Trigonal Be3ZnS3Se from first principles

This crystal was modelled from Cd3ZnS3Se (P3m1; itself made from CdS by substitution) by replacing Cd by Be.

Method
Our DFT code relaxed the cell in r2SCAN, with our DFT code's soft PAW datasets, plane waves to 500 eV, Gaussian smearing of 0.02 eV. That geometry also served for the hybrid HSE06 (VASP) and LDA+SOC (VASP). A copy was also relaxed with PBEsol (our DFT code).

Computing times, on virtual CPUs of a shared AMD EPYC server
Method | k-points | One run
r2SCAN (our DFT code) | 8×8×2 | 25 s on 1 CPU
PBEsol (our DFT code) | 8×8×2 | 15 s on 1 CPU
LDA+SOC (VASP) | 8×8×2 | not given
mBJ (VASP) | 8×8×2 | not given
mTASK (VASP) | 8×8×2 | not given
HSE06 (VASP) | 5×5×1 | not given
M06-SX (VASP) | 5×5×1 | not given
One run is the wall time to compute the 8-atom cell from scratch, at fixed geometry with those k-points, plus any analysis of its bands, orbitals and charges, which differs between methods.

The formation energy's elemental references include the S8 molecule.

Structure
The crystal is trigonal (P3m1). Its primitive cell in fractional coordinates:
a, b, c = 3.579, 3.579, 11.834 Å; α, β, γ = 90°, 90°, 120°
S 0.6667 0.3333 0.1871
S 0 0 0.9514
S 0.6667 0.3333 0.6763
Zn 0 0 0.7557
Se 0 0 0.4326
Be 0 0 0.2433
Be 0.6667 0.3333 0.0083
Be 0.6667 0.3333 0.4993

Zn has 4 S at 2.27 to 2.32 Å.

Properties
Property | Method and value
Band gap (eV) | r2SCAN gives 3.52, HSE06 gives 4.06, PBEsol gives 2.88, LDA+SOC gives 2.81
Formation energy (eV/atom) | r2SCAN gives −1.062, PBEsol gives −0.925
Volume per atom (Å³) | r2SCAN gives 16.41, PBEsol gives 16.09
Mean static permittivity | PBEsol gives 7.8
Bulk modulus (GPa) | PBEsol gives 86
Harmonic-mean electron mass (m_e) | r2SCAN gives 0.456, PBEsol gives 0.446
Harmonic-mean hole mass (m_e) | r2SCAN gives 0.55, PBEsol gives 0.52

In r2SCAN the gap is indirect; the valence edge is mainly S p and Se p.

Stability
At 0 K, r2SCAN finds no imaginary vibration at the zone centre.